Relaxed structures: ZrTa3Nb4N8

Biaxial strain was applied to ZrTa3Nb4N8 in the (0001) plane. Positive strain is tensile. The atoms and the rest of the lattice relaxed, so that the only stress is the imposed one.

ZrTa3Nb4N8 (P3m1), -1% biaxial strain in the (0001) plane, relaxed in r2SCAN (VASP):
{"group": "P3m1", "cell": {"a": 2.954, "c": 22.513}, "sites": [["N", "1b", "1/3", "2/3", 0.1255], ["N", "1b", "1/3", "2/3", 0.2499], ["N", "1b", "1/3", "2/3", 0.3744], ["N", "1b", "1/3", "2/3", 0.4992], ["N", "1b", "1/3", "2/3", 0.6215], ["N", "1b", "1/3", "2/3", 0.7534], ["N", "1b", "1/3", "2/3", 0.8761], ["N", "1b", "1/3", "2/3", 0.9999], ["Nb", "1a", 0, 0, 0.4374], ["Nb", "1c", "2/3", "1/3", 0.0626], ["Nb", "1c", "2/3", "1/3", 0.562], ["Nb", "1c", "2/3", "1/3", 0.8128], ["Ta", "1a", 0, 0, 0.1873], ["Ta", "1a", 0, 0, 0.9378], ["Ta", "1c", "2/3", "1/3", 0.3127], ["Zr", "1a", 0, 0, 0.6874]]}

ZrTa3Nb4N8 (P3m1), -1% biaxial strain in the (0001) plane, relaxed in PBE (VASP):
{"group": "P3m1", "cell": {"a": 2.968, "c": 22.476}, "sites": [["N", "1b", "1/3", "2/3", 0], ["N", "1b", "1/3", "2/3", 0.1254], ["N", "1b", "1/3", "2/3", 0.2499], ["N", "1b", "1/3", "2/3", 0.3745], ["N", "1b", "1/3", "2/3", 0.4992], ["N", "1b", "1/3", "2/3", 0.6214], ["N", "1b", "1/3", "2/3", 0.7535], ["N", "1b", "1/3", "2/3", 0.8761], ["Nb", "1a", 0, 0, 0.4375], ["Nb", "1c", "2/3", "1/3", 0.0626], ["Nb", "1c", "2/3", "1/3", 0.5619], ["Nb", "1c", "2/3", "1/3", 0.8128], ["Ta", "1a", 0, 0, 0.1873], ["Ta", "1a", 0, 0, 0.9379], ["Ta", "1c", "2/3", "1/3", 0.3127], ["Zr", "1a", 0, 0, 0.6873]]}

ZrTa3Nb4N8 (P3m1), -0.5% biaxial strain in the (0001) plane, relaxed in r2SCAN (VASP):
{"group": "P3m1", "cell": {"a": 2.969, "c": 22.455}, "sites": [["N", "1b", "1/3", "2/3", 0.1255], ["N", "1b", "1/3", "2/3", 0.2499], ["N", "1b", "1/3", "2/3", 0.3744], ["N", "1b", "1/3", "2/3", 0.4992], ["N", "1b", "1/3", "2/3", 0.6215], ["N", "1b", "1/3", "2/3", 0.7534], ["N", "1b", "1/3", "2/3", 0.8761], ["N", "1b", "1/3", "2/3", 0.9999], ["Nb", "1a", 0, 0, 0.4374], ["Nb", "1c", "2/3", "1/3", 0.0626], ["Nb", "1c", "2/3", "1/3", 0.562], ["Nb", "1c", "2/3", "1/3", 0.8128], ["Ta", "1a", 0, 0, 0.1873], ["Ta", "1a", 0, 0, 0.9379], ["Ta", "1c", "2/3", "1/3", 0.3127], ["Zr", "1a", 0, 0, 0.6873]]}

ZrTa3Nb4N8 (P3m1), -0.5% biaxial strain in the (0001) plane, relaxed in PBE (VASP):
{"group": "P3m1", "cell": {"a": 2.983, "c": 22.416}, "sites": [["N", "1b", "1/3", "2/3", 0], ["N", "1b", "1/3", "2/3", 0.1254], ["N", "1b", "1/3", "2/3", 0.2499], ["N", "1b", "1/3", "2/3", 0.3745], ["N", "1b", "1/3", "2/3", 0.4992], ["N", "1b", "1/3", "2/3", 0.6214], ["N", "1b", "1/3", "2/3", 0.7534], ["N", "1b", "1/3", "2/3", 0.8761], ["Nb", "1a", 0, 0, 0.4375], ["Nb", "1c", "2/3", "1/3", 0.0626], ["Nb", "1c", "2/3", "1/3", 0.5619], ["Nb", "1c", "2/3", "1/3", 0.8128], ["Ta", "1a", 0, 0, 0.1873], ["Ta", "1a", 0, 0, 0.9379], ["Ta", "1c", "2/3", "1/3", 0.3127], ["Zr", "1a", 0, 0, 0.6873]]}

ZrTa3Nb4N8 (P3m1), +0.5% biaxial strain in the (0001) plane, relaxed in r2SCAN (VASP):
{"group": "P3m1", "cell": {"a": 2.999, "c": 22.343}, "sites": [["N", "1b", "1/3", "2/3", 0.1256], ["N", "1b", "1/3", "2/3", 0.2499], ["N", "1b", "1/3", "2/3", 0.3743], ["N", "1b", "1/3", "2/3", 0.4992], ["N", "1b", "1/3", "2/3", 0.6216], ["N", "1b", "1/3", "2/3", 0.7534], ["N", "1b", "1/3", "2/3", 0.8762], ["N", "1b", "1/3", "2/3", 0.9999], ["Nb", "1a", 0, 0, 0.4374], ["Nb", "1c", "2/3", "1/3", 0.0626], ["Nb", "1c", "2/3", "1/3", 0.562], ["Nb", "1c", "2/3", "1/3", 0.8128], ["Ta", "1a", 0, 0, 0.1873], ["Ta", "1a", 0, 0, 0.9379], ["Ta", "1c", "2/3", "1/3", 0.3127], ["Zr", "1a", 0, 0, 0.6873]]}

ZrTa3Nb4N8 (P3m1), +0.5% biaxial strain in the (0001) plane, relaxed in PBE (VASP):
{"group": "P3m1", "cell": {"a": 3.013, "c": 22.302}, "sites": [["N", "1b", "1/3", "2/3", 0.1255], ["N", "1b", "1/3", "2/3", 0.2499], ["N", "1b", "1/3", "2/3", 0.3744], ["N", "1b", "1/3", "2/3", 0.4991], ["N", "1b", "1/3", "2/3", 0.6215], ["N", "1b", "1/3", "2/3", 0.7534], ["N", "1b", "1/3", "2/3", 0.8762], ["N", "1b", "1/3", "2/3", 0], ["Nb", "1a", 0, 0, 0.4374], ["Nb", "1c", "2/3", "1/3", 0.0626], ["Nb", "1c", "2/3", "1/3", 0.5619], ["Nb", "1c", "2/3", "1/3", 0.8128], ["Ta", "1a", 0, 0, 0.1873], ["Ta", "1a", 0, 0, 0.9379], ["Ta", "1c", "2/3", "1/3", 0.3127], ["Zr", "1a", 0, 0, 0.6873]]}

ZrTa3Nb4N8 (P3m1), +1% biaxial strain in the (0001) plane, relaxed in r2SCAN (VASP):
{"group": "P3m1", "cell": {"a": 3.014, "c": 22.289}, "sites": [["N", "1b", "1/3", "2/3", 0.1256], ["N", "1b", "1/3", "2/3", 0.2499], ["N", "1b", "1/3", "2/3", 0.3742], ["N", "1b", "1/3", "2/3", 0.4992], ["N", "1b", "1/3", "2/3", 0.6216], ["N", "1b", "1/3", "2/3", 0.7533], ["N", "1b", "1/3", "2/3", 0.8762], ["N", "1b", "1/3", "2/3", 0.9998], ["Nb", "1a", 0, 0, 0.4374], ["Nb", "1c", "2/3", "1/3", 0.0626], ["Nb", "1c", "2/3", "1/3", 0.562], ["Nb", "1c", "2/3", "1/3", 0.8128], ["Ta", "1a", 0, 0, 0.1873], ["Ta", "1a", 0, 0, 0.9379], ["Ta", "1c", "2/3", "1/3", 0.3127], ["Zr", "1a", 0, 0, 0.6873]]}

ZrTa3Nb4N8 (P3m1), +1% biaxial strain in the (0001) plane, relaxed in PBE (VASP):
{"group": "P3m1", "cell": {"a": 3.028, "c": 22.246}, "sites": [["N", "1b", "1/3", "2/3", 0.1256], ["N", "1b", "1/3", "2/3", 0.2499], ["N", "1b", "1/3", "2/3", 0.3743], ["N", "1b", "1/3", "2/3", 0.4991], ["N", "1b", "1/3", "2/3", 0.6215], ["N", "1b", "1/3", "2/3", 0.7534], ["N", "1b", "1/3", "2/3", 0.8763], ["N", "1b", "1/3", "2/3", 0], ["Nb", "1a", 0, 0, 0.4374], ["Nb", "1c", "2/3", "1/3", 0.0626], ["Nb", "1c", "2/3", "1/3", 0.5619], ["Nb", "1c", "2/3", "1/3", 0.8128], ["Ta", "1a", 0, 0, 0.1873], ["Ta", "1a", 0, 0, 0.9379], ["Ta", "1c", "2/3", "1/3", 0.3127], ["Zr", "1a", 0, 0, 0.6873]]}

ZrTa3Nb4N8 (P3m1), +1% biaxial strain in the (0001) plane, other dimensions held, relaxed in r2SCAN (VASP):
{"group": "P3m1", "cell": {"a": 3.014, "c": 22.399}, "sites": [["N", "1b", "1/3", "2/3", 0.1256], ["N", "1b", "1/3", "2/3", 0.2499], ["N", "1b", "1/3", "2/3", 0.3742], ["N", "1b", "1/3", "2/3", 0.4992], ["N", "1b", "1/3", "2/3", 0.6216], ["N", "1b", "1/3", "2/3", 0.7534], ["N", "1b", "1/3", "2/3", 0.8762], ["N", "1b", "1/3", "2/3", 0.9998], ["Nb", "1a", 0, 0, 0.4374], ["Nb", "1c", "2/3", "1/3", 0.0626], ["Nb", "1c", "2/3", "1/3", 0.562], ["Nb", "1c", "2/3", "1/3", 0.8128], ["Ta", "1a", 0, 0, 0.1873], ["Ta", "1a", 0, 0, 0.9379], ["Ta", "1c", "2/3", "1/3", 0.3127], ["Zr", "1a", 0, 0, 0.6873]]}

ZrTa3Nb4N8 (P3m1), +1% biaxial strain in the (0001) plane, other dimensions held, relaxed in PBE (VASP):
{"group": "P3m1", "cell": {"a": 3.028, "c": 22.358}, "sites": [["N", "1b", "1/3", "2/3", 0.1256], ["N", "1b", "1/3", "2/3", 0.2499], ["N", "1b", "1/3", "2/3", 0.3743], ["N", "1b", "1/3", "2/3", 0.4991], ["N", "1b", "1/3", "2/3", 0.6215], ["N", "1b", "1/3", "2/3", 0.7534], ["N", "1b", "1/3", "2/3", 0.8763], ["N", "1b", "1/3", "2/3", 0], ["Nb", "1a", 0, 0, 0.4374], ["Nb", "1c", "2/3", "1/3", 0.0626], ["Nb", "1c", "2/3", "1/3", 0.5619], ["Nb", "1c", "2/3", "1/3", 0.8128], ["Ta", "1a", 0, 0, 0.1873], ["Ta", "1a", 0, 0, 0.9379], ["Ta", "1c", "2/3", "1/3", 0.3127], ["Zr", "1a", 0, 0, 0.6873]]}
